Computed properties of Cd10SSeTe8 (C2/m)

This crystal was built from Pb10SSeTe8 (C2/m; itself made from Pb5SeTe4 by substitution) by replacing Pb by Cd.

We optimised the atoms and lattice with plane-wave PBEsol in GPAW, keeping the symmetry. We then ran r2SCAN (VASP) on the result. For comparison we relaxed it with the machine-learned potential PET-OMat-S.

Computing times, on virtual CPUs of a shared Intel Xeon server
Method | k-points | One run
PBEsol (GPAW) | 7×4×7 | 26 min on 8 CPUs
r2SCAN (VASP) | 7×4×7 | not given
HSE06 (VASP) | 4×2×4 | not given
PET-OMat-S | n/a | under 1 s on 1 CPU
One run is the wall time to compute the 20-atom cell from scratch, at fixed geometry with those k-points, plus any analysis of its bands, orbitals and charges, which differs between methods.

A machine-learned potential finds that this structure, once disturbed, distorts and gains at least 33 meV per atom. The formation energy's elemental references include the S8 molecule. The density of states is a broadened average over interpolated bands, and can be 20% or more from the value at the Fermi level itself.

{"space_group": "C2/m (No. 12)", "abc_angstrom": [29.921, 4.155, 8.357], "angles": [90, 98, 90], "sites": [["S", "2b", 0, 0.5, 0], ["Se", "2d", 0, 0.5, 0.5], ["Te", "4i", 0.0971, 0, 0.2955], ["Te", "4i", 0.3033, 0, 0.403], ["Te", "4i", 0.0979, 0, 0.8014], ["Te", "4i", 0.6982, 0, 0.1007], ["Cd", "4i", 0.2011, 0, 0.3501], ["Cd", "4i", 0.4066, 0, 0.4538], ["Cd", "4i", 0.0002, 0, 0.7571], ["Cd", "4i", 0.7981, 0, 0.1484], ["Cd", "4i", 0.5899, 0, 0.0448]]}

At 0 K, PET-OMat-S finds it unstable, with imaginary vibration at the zone centre (down to 86i cm⁻¹).

Method | Formation energy (eV/atom) | Volume per atom (Å³) | Density of states within 0.4 eV of E_F (states/eV per atom)
PBEsol | −0.284 | 25.72 | 0.36
PET-OMat-S | −0.307 | 27.77 | n/a
r2SCAN | n/a | n/a | 0.30

It has no band gap in PBEsol, and the states at the Fermi level are mainly Te p.